Relaxed structures: Ag2ZnSnS4

Biaxial strain was applied to Ag2ZnSnS4 in the (001) plane. Positive strain is tensile. The atoms and the rest of the lattice relaxed, so that the only stress is the imposed one.

Ag2ZnSnS4 (Pc), relaxed in HSE06 (our DFT code):
{"group": "Pc", "cell": {"a": 6.628, "b": 6.881, "c": 10.534, "beta": 128.94}, "sites": [["Ag", "2a", 0.2503, 0.3353, 0.2463], ["Ag", "2a", 0.9987, 0.1611, 0.4954], ["S", "2a", 0.1109, 0.3181, 0.7555], ["S", "2a", 0.3989, 0.1571, 0.5089], ["S", "2a", 0.6273, 0.3507, 0.237], ["S", "2a", 0.8453, 0.1879, 0.9831], ["Sn", "2a", 0.4959, 0.177, 0.997], ["Zn", "2a", 0.7432, 0.3214, 0.7446]]}

Ag2ZnSnS4 (Pc), relaxed in N12 (VASP):
{"group": "Pc", "cell": {"a": 6.556, "b": 6.81, "c": 10.398, "beta": 129.04}, "sites": [["Ag", "2a", 0, 0.1613, 0.4961], ["Ag", "2a", 0.2499, 0.3363, 0.2455], ["S", "2a", 0.1083, 0.3198, 0.7536], ["S", "2a", 0.3966, 0.1597, 0.508], ["S", "2a", 0.6285, 0.351, 0.2394], ["S", "2a", 0.8479, 0.1862, 0.9833], ["Sn", "2a", 0.4958, 0.1763, 0.9971], ["Zn", "2a", 0.7432, 0.3224, 0.7446]]}

Ag2ZnSnS4 (Pc), relaxed in HISS+SOC (our DFT code):
{"group": "Pc", "cell": {"a": 6.597, "b": 6.839, "c": 10.497, "beta": 128.92}, "sites": [["Ag", "2a", 0.2506, 0.334, 0.2468], ["Ag", "2a", 0.9982, 0.1619, 0.4954], ["S", "2a", 0.1117, 0.3174, 0.7569], ["S", "2a", 0.401, 0.1557, 0.51], ["S", "2a", 0.6269, 0.351, 0.2353], ["S", "2a", 0.8427, 0.1889, 0.982], ["Sn", "2a", 0.4959, 0.1773, 0.9969], ["Zn", "2a", 0.7434, 0.3213, 0.7445]]}

Ag2ZnSnS4 (Pc), -0.75% biaxial strain in the (001) plane, relaxed in HSE06 (our DFT code):
{"group": "Pc", "cell": {"a": 6.578, "b": 6.83, "c": 10.556, "beta": 128.51}, "sites": [["Ag", "2a", 0.2489, 0.3342, 0.2467], ["Ag", "2a", 0.9973, 0.1614, 0.4954], ["S", "2a", 0.1121, 0.3162, 0.7557], ["S", "2a", 0.3997, 0.1602, 0.5091], ["S", "2a", 0.6273, 0.3481, 0.2366], ["S", "2a", 0.8467, 0.1904, 0.9828], ["Sn", "2a", 0.4955, 0.1763, 0.9969], ["Zn", "2a", 0.7428, 0.3221, 0.7445]]}

Ag2ZnSnS4 (Pc), -0.75% biaxial strain in the (001) plane, relaxed in PBEsol (our DFT code):
{"group": "Pc", "cell": {"a": 6.497, "b": 6.741, "c": 10.37, "beta": 128.72}, "sites": [["Ag", "2a", 0.0011, 0.1607, 0.4969], ["Ag", "2a", 0.2485, 0.3376, 0.2446], ["S", "2a", 0.1051, 0.3197, 0.7498], ["S", "2a", 0.392, 0.1685, 0.5053], ["S", "2a", 0.6308, 0.3479, 0.2444], ["S", "2a", 0.8555, 0.1868, 0.985], ["Sn", "2a", 0.4954, 0.1745, 0.9974], ["Zn", "2a", 0.7418, 0.3238, 0.7444]]}

Ag2ZnSnS4 (Pc), -0.75% biaxial strain in the (001) plane, relaxed in r2SCAN (our DFT code):
{"group": "Pc", "cell": {"a": 6.564, "b": 6.783, "c": 10.516, "beta": 128.55}, "sites": [["Ag", "2a", 0.2483, 0.3345, 0.2452], ["Ag", "2a", 0, 0.1635, 0.4963], ["S", "2a", 0.1083, 0.3165, 0.7543], ["S", "2a", 0.3988, 0.1644, 0.5088], ["S", "2a", 0.6285, 0.3486, 0.2391], ["S", "2a", 0.8482, 0.1894, 0.9823], ["Sn", "2a", 0.4955, 0.1757, 0.997], ["Zn", "2a", 0.7426, 0.3226, 0.7448]]}

Ag2ZnSnS4 (Pc), -0.75% biaxial strain in the (001) plane, relaxed in N12 (VASP):
{"group": "Pc", "cell": {"a": 6.507, "b": 6.758, "c": 10.417, "beta": 128.61}, "sites": [["Ag", "2a", 0.2482, 0.3353, 0.2456], ["Ag", "2a", 0.9988, 0.1619, 0.496], ["S", "2a", 0.1095, 0.3178, 0.754], ["S", "2a", 0.3977, 0.1627, 0.5083], ["S", "2a", 0.6284, 0.3487, 0.2391], ["S", "2a", 0.8492, 0.1883, 0.9831], ["Sn", "2a", 0.4955, 0.1757, 0.9971], ["Zn", "2a", 0.7429, 0.3228, 0.7447]]}

Ag2ZnSnS4 (Pc), -0.75% biaxial strain in the (001) plane, relaxed in HISS+SOC (our DFT code):
{"group": "Pc", "cell": {"a": 6.547, "b": 6.788, "c": 10.516, "beta": 128.47}, "sites": [["Ag", "2a", 0.2485, 0.3327, 0.2466], ["Ag", "2a", 0.997, 0.1635, 0.4953], ["S", "2a", 0.1132, 0.3155, 0.7574], ["S", "2a", 0.4021, 0.1587, 0.5104], ["S", "2a", 0.6264, 0.3488, 0.2348], ["S", "2a", 0.8442, 0.1905, 0.9817], ["Sn", "2a", 0.4958, 0.1768, 0.9969], ["Zn", "2a", 0.7432, 0.3217, 0.7447]]}

Ag2ZnSnS4 (Pc), +0.75% biaxial strain in the (001) plane, relaxed in HSE06 (our DFT code):
{"group": "Pc", "cell": {"a": 6.677, "b": 6.933, "c": 10.52, "beta": 129.38}, "sites": [["Ag", "2a", 0.2524, 0.3364, 0.2466], ["Ag", "2a", 0.9996, 0.1594, 0.4957], ["S", "2a", 0.1095, 0.3199, 0.755], ["S", "2a", 0.3976, 0.1542, 0.5085], ["S", "2a", 0.6279, 0.3526, 0.2374], ["S", "2a", 0.8439, 0.1866, 0.9834], ["Sn", "2a", 0.496, 0.1774, 0.9969], ["Zn", "2a", 0.7433, 0.3211, 0.7443]]}

Ag2ZnSnS4 (Pc), +0.75% biaxial strain in the (001) plane, relaxed in PBEsol (our DFT code):
{"group": "Pc", "cell": {"a": 6.595, "b": 6.843, "c": 10.327, "beta": 129.63}, "sites": [["Ag", "2a", 0.0035, 0.1593, 0.4969], ["Ag", "2a", 0.2521, 0.3398, 0.2446], ["S", "2a", 0.1025, 0.324, 0.7491], ["S", "2a", 0.3893, 0.1623, 0.5045], ["S", "2a", 0.6307, 0.353, 0.2451], ["S", "2a", 0.8535, 0.1822, 0.9859], ["Sn", "2a", 0.4962, 0.1756, 0.9975], ["Zn", "2a", 0.7426, 0.3226, 0.7442]]}

Ag2ZnSnS4 (Pc), +0.75% biaxial strain in the (001) plane, relaxed in r2SCAN (our DFT code):
{"group": "Pc", "cell": {"a": 6.664, "b": 6.885, "c": 10.473, "beta": 129.48}, "sites": [["Ag", "2a", 0.003, 0.161, 0.4967], ["Ag", "2a", 0.2525, 0.3375, 0.245], ["S", "2a", 0.1051, 0.3205, 0.7534], ["S", "2a", 0.3961, 0.1582, 0.5077], ["S", "2a", 0.6292, 0.3535, 0.2401], ["S", "2a", 0.8457, 0.1854, 0.9832], ["Sn", "2a", 0.4959, 0.177, 0.9971], ["Zn", "2a", 0.7429, 0.3213, 0.7445]]}

Ag2ZnSnS4 (Pc), +0.75% biaxial strain in the (001) plane, relaxed in N12 (VASP):
{"group": "Pc", "cell": {"a": 6.606, "b": 6.86, "c": 10.381, "beta": 129.47}, "sites": [["Ag", "2a", 0.0015, 0.1604, 0.4963], ["Ag", "2a", 0.2513, 0.3376, 0.2454], ["S", "2a", 0.107, 0.3214, 0.7533], ["S", "2a", 0.3957, 0.1571, 0.5077], ["S", "2a", 0.6286, 0.353, 0.2399], ["S", "2a", 0.8466, 0.1843, 0.9836], ["Sn", "2a", 0.4961, 0.1766, 0.9971], ["Zn", "2a", 0.7435, 0.3223, 0.7446]]}

Ag2ZnSnS4 (Pc), +0.75% biaxial strain in the (001) plane, relaxed in HISS+SOC (our DFT code):
{"group": "Pc", "cell": {"a": 6.646, "b": 6.89, "c": 10.48, "beta": 129.35}, "sites": [["Ag", "2a", 0.2524, 0.3352, 0.2468], ["Ag", "2a", 0.9994, 0.1605, 0.4956], ["S", "2a", 0.1103, 0.319, 0.7565], ["S", "2a", 0.4, 0.1529, 0.5098], ["S", "2a", 0.6273, 0.3529, 0.2357], ["S", "2a", 0.8411, 0.1875, 0.9822], ["Sn", "2a", 0.4961, 0.1777, 0.9968], ["Zn", "2a", 0.7437, 0.321, 0.7444]]}

Ag2ZnSnS4 (Pc), +1.5% biaxial strain in the (001) plane, relaxed in HSE06 (our DFT code):
{"group": "Pc", "cell": {"a": 6.727, "b": 6.985, "c": 10.505, "beta": 129.81}, "sites": [["Ag", "2a", 0.0008, 0.158, 0.4958], ["Ag", "2a", 0.254, 0.338, 0.2466], ["S", "2a", 0.1081, 0.3212, 0.7546], ["S", "2a", 0.3967, 0.1514, 0.5081], ["S", "2a", 0.6283, 0.3545, 0.2379], ["S", "2a", 0.8426, 0.1852, 0.9837], ["Sn", "2a", 0.4963, 0.1779, 0.997], ["Zn", "2a", 0.7434, 0.3207, 0.7442]]}

Ag2ZnSnS4 (Pc), +1.5% biaxial strain in the (001) plane, relaxed in PBEsol (our DFT code):
{"group": "Pc", "cell": {"a": 6.645, "b": 6.894, "c": 10.309, "beta": 130.08}, "sites": [["Ag", "2a", 0.0049, 0.158, 0.497], ["Ag", "2a", 0.2538, 0.3413, 0.2446], ["S", "2a", 0.1011, 0.3257, 0.7486], ["S", "2a", 0.388, 0.1597, 0.504], ["S", "2a", 0.6308, 0.3551, 0.2456], ["S", "2a", 0.8525, 0.1804, 0.9864], ["Sn", "2a", 0.4965, 0.176, 0.9975], ["Zn", "2a", 0.7428, 0.3223, 0.7442]]}

Ag2ZnSnS4 (Pc), +1.5% biaxial strain in the (001) plane, relaxed in r2SCAN (our DFT code):
{"group": "Pc", "cell": {"a": 6.713, "b": 6.937, "c": 10.454, "beta": 129.93}, "sites": [["Ag", "2a", 0.0046, 0.1592, 0.4969], ["Ag", "2a", 0.2544, 0.3395, 0.2449], ["S", "2a", 0.1034, 0.322, 0.7529], ["S", "2a", 0.3948, 0.1555, 0.5071], ["S", "2a", 0.6297, 0.3556, 0.2407], ["S", "2a", 0.8445, 0.1838, 0.9838], ["Sn", "2a", 0.496, 0.1775, 0.9971], ["Zn", "2a", 0.7429, 0.3208, 0.7444]]}

Ag2ZnSnS4 (Pc), +1.5% biaxial strain in the (001) plane, relaxed in N12 (VASP):
{"group": "Pc", "cell": {"a": 6.655, "b": 6.911, "c": 10.367, "beta": 129.89}, "sites": [["Ag", "2a", 0.0028, 0.1591, 0.4964], ["Ag", "2a", 0.2527, 0.3393, 0.2452], ["S", "2a", 0.1057, 0.3225, 0.753], ["S", "2a", 0.3948, 0.1547, 0.5073], ["S", "2a", 0.6289, 0.3549, 0.2403], ["S", "2a", 0.8454, 0.1828, 0.984], ["Sn", "2a", 0.4964, 0.1768, 0.9972], ["Zn", "2a", 0.7436, 0.3221, 0.7445]]}

Ag2ZnSnS4 (Pc), +1.5% biaxial strain in the (001) plane, relaxed in HISS+SOC (our DFT code):
{"group": "Pc", "cell": {"a": 6.696, "b": 6.941, "c": 10.464, "beta": 129.78}, "sites": [["Ag", "2a", 0.0092, 0.159, 0.0043], ["Ag", "2a", 0.7606, 0.3369, 0.2533], ["S", "2a", 0.1553, 0.3549, 0.2638], ["S", "2a", 0.3804, 0.1502, 0.9906], ["S", "2a", 0.5968, 0.3202, 0.744], ["S", "2a", 0.8746, 0.1861, 0.5174], ["Sn", "2a", 0.5026, 0.1782, 0.5031], ["Zn", "2a", 0.2552, 0.3206, 0.7557]]}

Ag2ZnSnS4 (Pc), +1.5% biaxial strain in the (001) plane, other dimensions held, relaxed in HSE06 (our DFT code):
{"group": "Pc", "cell": {"a": 6.727, "b": 6.985, "c": 10.599, "beta": 129.37}, "sites": [["Ag", "2a", 0.2519, 0.3367, 0.2464], ["Ag", "2a", 0.9995, 0.1591, 0.4958], ["S", "2a", 0.1106, 0.3192, 0.7561], ["S", "2a", 0.3991, 0.1528, 0.5091], ["S", "2a", 0.6275, 0.3528, 0.2363], ["S", "2a", 0.8424, 0.1871, 0.9829], ["Sn", "2a", 0.4962, 0.1778, 0.997], ["Zn", "2a", 0.7432, 0.3207, 0.7443]]}

Ag2ZnSnS4 (Pc), +1.5% biaxial strain in the (001) plane, other dimensions held, relaxed in PBEsol (our DFT code):
{"group": "Pc", "cell": {"a": 6.645, "b": 6.894, "c": 10.41, "beta": 129.6}, "sites": [["Ag", "2a", 0.0029, 0.1596, 0.4968], ["Ag", "2a", 0.2515, 0.3397, 0.2447], ["S", "2a", 0.1038, 0.3235, 0.7499], ["S", "2a", 0.3904, 0.1614, 0.5051], ["S", "2a", 0.6299, 0.3528, 0.244], ["S", "2a", 0.8527, 0.1824, 0.9856], ["Sn", "2a", 0.4963, 0.1757, 0.9973], ["Zn", "2a", 0.7428, 0.3226, 0.7444]]}

Ag2ZnSnS4 (Pc), +1.5% biaxial strain in the (001) plane, other dimensions held, relaxed in r2SCAN (our DFT code):
{"group": "Pc", "cell": {"a": 6.713, "b": 6.937, "c": 10.557, "beta": 129.44}, "sites": [["Ag", "2a", 0.0025, 0.161, 0.4966], ["Ag", "2a", 0.2519, 0.3375, 0.2451], ["S", "2a", 0.1063, 0.3198, 0.7544], ["S", "2a", 0.3975, 0.157, 0.5084], ["S", "2a", 0.6286, 0.3536, 0.2389], ["S", "2a", 0.8445, 0.1859, 0.9828], ["Sn", "2a", 0.496, 0.1773, 0.997], ["Zn", "2a", 0.743, 0.321, 0.7446]]}

Ag2ZnSnS4 (Pc), +1.5% biaxial strain in the (001) plane, other dimensions held, relaxed in N12 (VASP):
{"group": "Pc", "cell": {"a": 6.655, "b": 6.911, "c": 10.459, "beta": 129.46}, "sites": [["Ag", "2a", 0.0016, 0.1601, 0.4965], ["Ag", "2a", 0.2506, 0.3379, 0.2452], ["S", "2a", 0.108, 0.3206, 0.7543], ["S", "2a", 0.3972, 0.156, 0.5082], ["S", "2a", 0.6281, 0.3529, 0.2388], ["S", "2a", 0.8452, 0.1847, 0.9832], ["Sn", "2a", 0.4962, 0.1767, 0.9971], ["Zn", "2a", 0.7434, 0.3223, 0.7447]]}

Ag2ZnSnS4 (Pc), +1.5% biaxial strain in the (001) plane, other dimensions held, relaxed in HISS+SOC (our DFT code):
{"group": "Pc", "cell": {"a": 6.696, "b": 6.941, "c": 10.559, "beta": 129.33}, "sites": [["Ag", "2a", 0.2516, 0.3356, 0.2465], ["Ag", "2a", 0.9994, 0.1605, 0.4956], ["S", "2a", 0.1114, 0.3181, 0.7576], ["S", "2a", 0.4017, 0.1514, 0.5103], ["S", "2a", 0.6268, 0.3533, 0.2346], ["S", "2a", 0.8396, 0.1877, 0.9818], ["Sn", "2a", 0.4963, 0.1782, 0.9969], ["Zn", "2a", 0.7436, 0.3204, 0.7445]]}
